Mg2TiHfO6 (R3)

This crystal was derived from Mg2TiGeO6 (R3; itself made from MgTiO3 by substitution) by replacing Ge by Hf.

The geometry is from PBEsol (Quantum ESPRESSO, 45 Ry cutoff) under symmetry constraints. Single-point runs followed with G0W0@PBEsol (VASP) and MS2 (VASP). Values from the machine-learned potential MACE-MPA-0 follow a separate relaxation.

Computing times, on virtual CPUs of a shared server
Method | k-points | One run
PBEsol (Quantum ESPRESSO) | 6×6×6 | 3 min on 6 CPUs
MS2 (VASP) | 6×6×6 | not given
PBEsol0 (VASP) | 3×3×3 | not given
G0W0@PBEsol (VASP) | 3×3×3 | not given
MACE-MPA-0 | n/a | under 1 s on 1 CPU
One run is the wall time to compute the 10-atom cell from scratch, at fixed geometry with those k-points, plus any analysis of its bands, orbitals and charges, which differs between methods.

The G0W0@PBEsol gap is rough, as its k-mesh is coarse.

Property | Method and value
Band gap (eV) | PBEsol gives 3.84, G0W0@PBEsol gives 6.11, MS2 gives 4.23
Formation energy (eV/atom) | PBEsol gives −3.152, MACE-MPA-0 gives −3.224
Volume per atom (Å³) | PBEsol gives 10.80, MACE-MPA-0 gives 11.21
Bulk modulus (GPa) | MACE-MPA-0 gives 150

In PBEsol the gap is nearly direct; the valence edge is mainly O p; the conduction edge is mainly Ti d.

At 0 K, MACE-MPA-0 finds no imaginary vibration in a supercell of 80 atoms.

The crystal is trigonal (R3). Its primitive cell in POSCAR format:
Mg2TiHfO6
1.0
2.5907 -1.4958 -4.6467
-2.5907 -1.4958 -4.6467
0 2.9915 -4.6467
O Mg Ti Hf
6 2 1 1
Direct
0.5415 0.2493 0.9514
0.9514 0.5415 0.2493
0.2493 0.9514 0.5415
0.4298 0.7811 0.0464
0.7811 0.0464 0.4298
0.0464 0.4298 0.7811
0.6434 0.6434 0.6434
0.3542 0.3542 0.3542
0.1454 0.1454 0.1454
0.8573 0.8573 0.8573

Hf has 6 O at 2.00 to 2.17 Å; Mg has 6 O at 2.03 to 2.21 Å; Ti has 6 O at 1.88 to 2.09 Å.